Computed properties of Na4HgTl3 (P-4m2)

Na4HgTl3 was derived from Na4AgTl3 (P-4m2; itself made from NaTl by substitution) by replacing Ag by Hg.

PBE: plane-wave DFT (VASP), gave the structure
PET-OMAD-S: machine-learned potential, relaxed for itself

Computing times, on virtual CPUs of a shared server
Method | k-points | One run
PBE (VASP) | 7×7×5 | not given
SCAN (GPAW) | 7×7×5 | 2.5 min on 8 CPUs
PET-OMAD-S | n/a | under 1 s on 1 CPU
One run is the wall time to compute the 8-atom cell from scratch, at fixed geometry with those k-points, plus any analysis of its bands, orbitals and charges, which differs between methods.

The density of states is a broadened average over interpolated bands, and can be 20% or more from the value at the Fermi level itself.

data_Na4HgTl3
_symmetry_space_group_name_H-M 'P-4m2'
_symmetry_Int_Tables_number 115
_cell_length_a 5.342
_cell_length_b 5.342
_cell_length_c 7.656
_cell_angle_alpha 90
_cell_angle_beta 90
_cell_angle_gamma 90
loop_
_atom_site_label
_atom_site_fract_x
_atom_site_fract_y
_atom_site_fract_z
Na1 0 0 0
Na2 0.5 0 0.2589
Na3 0.5 0.5 0.5
Hg1 0 0 0.5
Tl1 0 0.5 0.2528
Tl2 0.5 0.5 0

Formation energy (eV/atom): PBE gives −0.158, PET-OMAD-S gives −0.163
Volume per atom (Å³): PBE gives 27.31, PET-OMAD-S gives 25.14
Bulk modulus (GPa): PET-OMAD-S gives 22
Density of states at E_F (states/eV per atom): PBE gives 0.27
Highest phonon at Γ (cm⁻¹): PET-OMAD-S gives 176

It has no band gap in PBE, and the states at the Fermi level are mainly Tl p.

At 0 K, local-orbital PBEsol in the program SIESTA finds no imaginary vibration at the zone centre, though PET-OMAD-S finds a vibration that is very soft or unstable.